Relaxed structures: K2NiF4

Films of K2NiF4 with (001) faces were cut to different thicknesses. Each has the bulk's composition, and bare surfaces. The in-plane lattice was held at the bulk's, and all atoms relaxed.

K2NiF4 (I4/mmm), spin-polarized, not the ground state, relaxed in HSE06:
{"group": "I4/mmm", "cell": {"a": 4.039, "c": 13.133}, "sites": [["F", "4c", 0, 0.5, 0], ["F", "4e", 0, 0, 0.1529], ["K", "4e", 0, 0, 0.3544], ["Ni", "2a", 0, 0, 0]]}

K2NiF4 (I4/mmm), spin-polarized, not the ground state, relaxed in r2SCAN+rVV10:
{"group": "I4/mmm", "cell": {"a": 3.981, "c": 12.944}, "sites": [["F", "4c", 0, 0.5, 0], ["F", "4e", 0, 0, 0.1545], ["K", "4e", 0, 0, 0.3548], ["Ni", "2a", 0, 0, 0]]}

The (001) surface of K2NiF4 (I4/mmm), 6.5 Å film, spin-polarized, not the ground state, relaxed in HSE06:
7
Lattice="4.0395 0 0 0 4.0395 0 0 0 16.9853" pbc="T T F"
F 2.02 2.02 6.494
K 0 0 6.59
F 2.02 0 8.493
F 0 2.02 8.493
Ni 2.02 2.02 8.493
K 0 0 10.395
F 2.02 2.02 10.491

The (001) surface of K2NiF4 (I4/mmm), 6.5 Å film, spin-polarized, not the ground state, relaxed in PBEsol:
7
Lattice="4.0051 0 0 0 4.0051 0 0 0 16.9853" pbc="T T F"
F 2.003 2.003 6.507
K 0 0 6.631
F 2.003 0 8.493
F 0 2.003 8.493
Ni 2.003 2.003 8.493
K 0 0 10.354
F 2.003 2.003 10.478

The (001) surface of K2NiF4 (I4/mmm), 6.5 Å film, spin-polarized, not the ground state, relaxed in r2SCAN:
7
Lattice="4.0046 0 0 0 4.0046 0 0 0 16.9853" pbc="T T F"
F 2.002 2.002 6.5
K 0 0 6.61
F 2.002 0 8.493
F 0 2.002 8.493
Ni 2.002 2.002 8.493
K 0 0 10.375
F 2.002 2.002 10.486

The (001) surface of K2NiF4 (I4/mmm), 6.5 Å film, spin-polarized, not the ground state, relaxed in r2SCAN+rVV10:
7
Lattice="3.9809 0 0 0 3.9809 0 0 0 16.9853" pbc="T T F"
F 1.99 1.99 6.5
K 0 0 6.614
F 1.99 0 8.493
F 0 1.99 8.493
Ni 1.99 1.99 8.493
K 0 0 10.371
F 1.99 1.99 10.485

The (001) surface of K2NiF4 (I4/mmm), 13.0 Å film, spin-polarized, not the ground state, relaxed in HSE06:
14
Lattice="4.0395 0 0 0 4.0395 0 0 0 23.4637" pbc="T T F"
F 2.02 2.02 6.449
K 0 0 6.549
F 2.02 0 8.446
F 0 2.02 8.446
Ni 2.02 2.02 8.443
K 0 0 10.363
F 2.02 2.02 10.455
F 0 0 13.009
K 2.02 2.02 13.101
Ni 0 0 15.02
F 2.02 0 15.018
F 0 2.02 15.018
K 2.02 2.02 16.915
F 0 0 17.015

The (001) surface of K2NiF4 (I4/mmm), 13.0 Å film, spin-polarized, not the ground state, relaxed in PBEsol:
14
Lattice="4.0051 0 0 0 4.0051 0 0 0 23.4637" pbc="T T F"
F 2.003 2.003 6.506
K 0 0 6.635
F 2.003 0 8.489
F 0 2.003 8.489
Ni 2.003 2.003 8.486
K 0 0 10.367
F 2.003 2.003 10.484
F 0 0 12.98
K 2.003 2.003 13.096
Ni 0 0 14.977
F 2.003 0 14.975
F 0 2.003 14.975
K 2.003 2.003 16.829
F 0 0 16.958

The (001) surface of K2NiF4 (I4/mmm), 13.0 Å film, spin-polarized, not the ground state, relaxed in r2SCAN:
14
Lattice="4.0046 0 0 0 4.0046 0 0 0 23.4637" pbc="T T F"
F 2.002 2.002 6.482
K 0 0 6.597
F 2.002 0 8.474
F 0 2.002 8.474
Ni 2.002 2.002 8.472
K 0 0 10.368
F 2.002 2.002 10.477
F 0 0 12.986
K 2.002 2.002 13.096
Ni 0 0 14.992
F 2.002 0 14.99
F 0 2.002 14.99
K 2.002 2.002 16.867
F 0 0 16.981

The (001) surface of K2NiF4 (I4/mmm), 13.0 Å film, spin-polarized, not the ground state, relaxed in r2SCAN+rVV10:
14
Lattice="3.9809 0 0 0 3.9809 0 0 0 23.4637" pbc="T T F"
F 1.99 1.99 6.504
K 0 0 6.623
F 1.99 0 8.496
F 0 1.99 8.496
Ni 1.99 1.99 8.494
K 0 0 10.379
F 1.99 1.99 10.496
F 0 0 12.968
K 1.99 1.99 13.084
Ni 0 0 14.97
F 1.99 0 14.968
F 0 1.99 14.968
K 1.99 1.99 16.841
F 0 0 16.959

The (001) surface of K2NiF4 (I4/mmm), 19.4 Å film, spin-polarized, not the ground state, relaxed in HSE06:
21
Lattice="4.0395 0 0 0 4.0395 0 0 0 29.9421" pbc="T T F"
F 2.02 2.02 6.405
K 0 0 6.505
F 2.02 0 8.402
F 0 2.02 8.402
Ni 2.02 2.02 8.4
K 0 0 10.319
F 2.02 2.02 10.412
F 0 0 12.963
K 2.02 2.02 13.059
Ni 0 0 14.971
F 2.02 0 14.971
F 0 2.02 14.971
K 2.02 2.02 16.883
F 0 0 16.979
F 2.02 2.02 19.53
K 0 0 19.624
F 2.02 0 21.54
F 0 2.02 21.54
Ni 2.02 2.02 21.542
K 0 0 23.437
F 2.02 2.02 23.537

The (001) surface of K2NiF4 (I4/mmm), 19.4 Å film, spin-polarized, not the ground state, relaxed in PBEsol:
21
Lattice="4.0051 0 0 0 4.0051 0 0 0 29.9421" pbc="T T F"
F 2.003 2.003 6.507
K 0 0 6.636
F 2.003 0 8.489
F 0 2.003 8.489
Ni 2.003 2.003 8.487
K 0 0 10.367
F 2.003 2.003 10.484
F 0 0 12.979
K 2.003 2.003 13.1
Ni 0 0 14.971
F 2.003 0 14.971
F 0 2.003 14.971
K 2.003 2.003 16.842
F 0 0 16.963
F 2.003 2.003 19.458
K 0 0 19.575
F 2.003 0 21.453
F 0 2.003 21.453
Ni 2.003 2.003 21.455
K 0 0 23.306
F 2.003 2.003 23.436

The (001) surface of K2NiF4 (I4/mmm), 19.4 Å film, spin-polarized, not the ground state, relaxed in r2SCAN:
21
Lattice="4.0046 0 0 0 4.0046 0 0 0 29.9421" pbc="T T F"
F 2.002 2.002 6.467
K 0 0 6.581
F 2.002 0 8.458
F 0 2.002 8.458
Ni 2.002 2.002 8.456
K 0 0 10.352
F 2.002 2.002 10.462
F 0 0 12.969
K 2.002 2.002 13.082
Ni 0 0 14.971
F 2.002 0 14.971
F 0 2.002 14.971
K 2.002 2.002 16.86
F 0 0 16.973
F 2.002 2.002 19.48
K 0 0 19.59
F 2.002 0 21.484
F 0 2.002 21.484
Ni 2.002 2.002 21.486
K 0 0 23.361
F 2.002 2.002 23.475

The (001) surface of K2NiF4 (I4/mmm), 19.4 Å film, spin-polarized, not the ground state, relaxed in r2SCAN+rVV10:
21
Lattice="3.9809 0 0 0 3.9809 0 0 0 29.9421" pbc="T T F"
F 1.99 1.99 6.503
K 0 0 6.621
F 1.99 0 8.495
F 0 1.99 8.495
Ni 1.99 1.99 8.493
K 0 0 10.38
F 1.99 1.99 10.497
F 0 0 12.972
K 1.99 1.99 13.091
Ni 0 0 14.971
F 1.99 0 14.971
F 0 1.99 14.971
K 1.99 1.99 16.851
F 0 0 16.97
F 1.99 1.99 19.446
K 0 0 19.562
F 1.99 0 21.447
F 0 1.99 21.447
Ni 1.99 1.99 21.449
K 0 0 23.321
F 1.99 1.99 23.439
